Relaxed structures: PtNi3GeSi3

In PtNi3GeSi3, one Pt atom in 4 was replaced by Co or Pd. All runs used one cell of 32 atoms, in which the atoms and the lattice relaxed.

PtNi3GeSi3 (R3), relaxed in r2SCAN+rVV10:
{"group": "R3", "cell": {"a": 6.477, "c": 8.136}, "sites": [["Ge", "3a", 0, 0, 0.6665], ["Ni", "9b", 0.1005, 0.6986, 0.5571], ["Pt", "3a", 0, 0, 0.3459], ["Si", "9b", 0.0281, 0.2607, 0.1054]]}

PtNi3GeSi3 (R3), relaxed in HSE06:
{"group": "R3", "cell": {"a": 6.506, "c": 8.103}, "sites": [["Ge", "3a", 0, 0, 0.6681], ["Ni", "9b", 0.0934, 0.6882, 0.5557], ["Pt", "3a", 0, 0, 0.3526], ["Si", "9b", 0.0279, 0.2588, 0.1041]]}

Co substituting for Pt in PtNi3GeSi3 (R3), 1 in 4, relaxed in r2SCAN:
{"group": "R3", "cell": {"a": 12.922, "c": 8.048}, "sites": [["Co", "3a", 0, 0, 0.649], ["Ge", "3a", 0, 0, 0.3471], ["Ge", "9b", 0.1681, 0.8296, 0.6669], ["Ni", "9b", 0.048, 0.7014, 0.4445], ["Ni", "9b", 0.049, 0.2012, 0.4506], ["Ni", "9b", 0.1284, 0.016, 0.1103], ["Ni", "9b", 0.1515, 0.4529, 0.4399], ["Pt", "9b", 0.0012, 0.5011, 0.6533], ["Si", "9b", 0.0157, 0.8905, 0.8801], ["Si", "9b", 0.0163, 0.3858, 0.8952], ["Si", "9b", 0.0379, 0.8202, 0.229], ["Si", "9b", 0.1854, 0.7118, 0.2314]]}

Co substituting for Pt in PtNi3GeSi3 (R3), 1 in 4, relaxed in PBEsol:
{"group": "R3", "cell": {"a": 12.908, "c": 8.045}, "sites": [["Co", "3a", 0, 0, 0.6508], ["Ge", "3a", 0, 0, 0.3472], ["Ge", "9b", 0.1683, 0.8296, 0.6668], ["Ni", "9b", 0.0483, 0.7008, 0.4441], ["Ni", "9b", 0.049, 0.2007, 0.4499], ["Ni", "9b", 0.1287, 0.0163, 0.1105], ["Ni", "9b", 0.1507, 0.4529, 0.4394], ["Pt", "9b", 0.0014, 0.5014, 0.655], ["Si", "9b", 0.0158, 0.8896, 0.8805], ["Si", "9b", 0.0166, 0.385, 0.8948], ["Si", "9b", 0.0368, 0.8198, 0.2287], ["Si", "9b", 0.1857, 0.7119, 0.2311]]}

Co substituting for Pt in PtNi3GeSi3 (R3), 1 in 4, relaxed in r2SCAN+rVV10:
{"group": "R3", "cell": {"a": 12.889, "c": 8.026}, "sites": [["Co", "3a", 0, 0, 0.6491], ["Ge", "3a", 0, 0, 0.3471], ["Ge", "9b", 0.1682, 0.8296, 0.6668], ["Ni", "9b", 0.0481, 0.701, 0.4447], ["Ni", "9b", 0.0489, 0.2009, 0.4506], ["Ni", "9b", 0.1287, 0.0161, 0.1105], ["Ni", "9b", 0.151, 0.4527, 0.44], ["Pt", "9b", 0.0012, 0.5013, 0.6532], ["Si", "9b", 0.0155, 0.8902, 0.8801], ["Si", "9b", 0.0163, 0.3856, 0.8949], ["Si", "9b", 0.0378, 0.8203, 0.229], ["Si", "9b", 0.1853, 0.7118, 0.2314]]}

Co substituting for Pt in PtNi3GeSi3 (R3), 1 in 4, relaxed in HSE06:
{"group": "R3", "cell": {"a": 12.926, "c": 8.009}, "sites": [["Co", "3a", 0, 0, 0.6472], ["Ge", "3a", 0, 0, 0.3481], ["Ge", "9b", 0.1682, 0.8296, 0.6658], ["Ni", "9b", 0.0448, 0.7026, 0.4463], ["Ni", "9b", 0.0475, 0.2027, 0.4505], ["Ni", "9b", 0.1279, 0.0129, 0.1122], ["Ni", "9b", 0.155, 0.4545, 0.4405], ["Pt", "9b", 0.0016, 0.5009, 0.6485], ["Si", "9b", 0.0156, 0.3859, 0.8956], ["Si", "9b", 0.0159, 0.891, 0.8817], ["Si", "9b", 0.0378, 0.8199, 0.2287], ["Si", "9b", 0.1855, 0.7111, 0.2317]]}

Pd substituting for Pt in PtNi3GeSi3 (R3), 1 in 4, relaxed in r2SCAN:
{"group": "R3", "cell": {"a": 12.966, "c": 8.174}, "sites": [["Ge", "3a", 0, 0, 0.3379], ["Ge", "9b", 0.0006, 0.5007, 0.3334], ["Ni", "9b", 0.0496, 0.7021, 0.4418], ["Ni", "9b", 0.0503, 0.2016, 0.4439], ["Ni", "9b", 0.1322, 0.016, 0.1141], ["Ni", "9b", 0.1543, 0.4512, 0.4416], ["Pd", "3a", 0, 0, 0.6506], ["Pt", "9b", 0.0018, 0.5003, 0.6521], ["Si", "9b", 0.0142, 0.3841, 0.8947], ["Si", "9b", 0.0143, 0.8862, 0.896], ["Si", "9b", 0.0361, 0.8187, 0.2271], ["Si", "9b", 0.1809, 0.7176, 0.2259]]}

Pd substituting for Pt in PtNi3GeSi3 (R3), 1 in 4, relaxed in PBEsol:
{"group": "R3", "cell": {"a": 12.951, "c": 8.164}, "sites": [["Ge", "3a", 0, 0, 0.3374], ["Ge", "9b", 0.0002, 0.5004, 0.3338], ["Ni", "9b", 0.05, 0.7014, 0.4417], ["Ni", "9b", 0.0504, 0.201, 0.4436], ["Ni", "9b", 0.1326, 0.0168, 0.1125], ["Ni", "9b", 0.1532, 0.4513, 0.4413], ["Pd", "3a", 0, 0, 0.6522], ["Pt", "9b", 0.0013, 0.5003, 0.6551], ["Si", "9b", 0.0146, 0.3833, 0.8945], ["Si", "9b", 0.0149, 0.8851, 0.8944], ["Si", "9b", 0.0351, 0.8185, 0.227], ["Si", "9b", 0.1813, 0.7165, 0.2261]]}

Pd substituting for Pt in PtNi3GeSi3 (R3), 1 in 4, relaxed in r2SCAN+rVV10:
{"group": "R3", "cell": {"a": 12.933, "c": 8.149}, "sites": [["Ge", "3a", 0, 0, 0.3377], ["Ge", "9b", 0.0005, 0.5006, 0.3333], ["Ni", "9b", 0.0496, 0.7017, 0.4422], ["Ni", "9b", 0.0501, 0.2012, 0.4441], ["Ni", "9b", 0.1325, 0.0161, 0.1141], ["Ni", "9b", 0.1539, 0.4513, 0.4418], ["Pd", "3a", 0, 0, 0.6505], ["Pt", "9b", 0.0016, 0.5004, 0.6519], ["Si", "9b", 0.0141, 0.384, 0.8945], ["Si", "9b", 0.0142, 0.886, 0.8958], ["Si", "9b", 0.0362, 0.8187, 0.2272], ["Si", "9b", 0.1809, 0.7174, 0.2259]]}

Pd substituting for Pt in PtNi3GeSi3 (R3), 1 in 4, relaxed in HSE06:
{"group": "R3", "cell": {"a": 12.999, "c": 8.119}, "sites": [["Ge", "3a", 0, 0, 0.3354], ["Ge", "9b", 0.0009, 0.5008, 0.3315], ["Ni", "9b", 0.0454, 0.7033, 0.4437], ["Ni", "9b", 0.0463, 0.2025, 0.4455], ["Ni", "9b", 0.1311, 0.0111, 0.1146], ["Ni", "9b", 0.159, 0.4547, 0.4441], ["Pd", "3a", 0, 0, 0.6451], ["Pt", "9b", 0.0013, 0.5, 0.6452], ["Si", "9b", 0.0139, 0.3851, 0.8962], ["Si", "9b", 0.0145, 0.8865, 0.8971], ["Si", "9b", 0.037, 0.8189, 0.2279], ["Si", "9b", 0.1812, 0.7183, 0.2275]]}
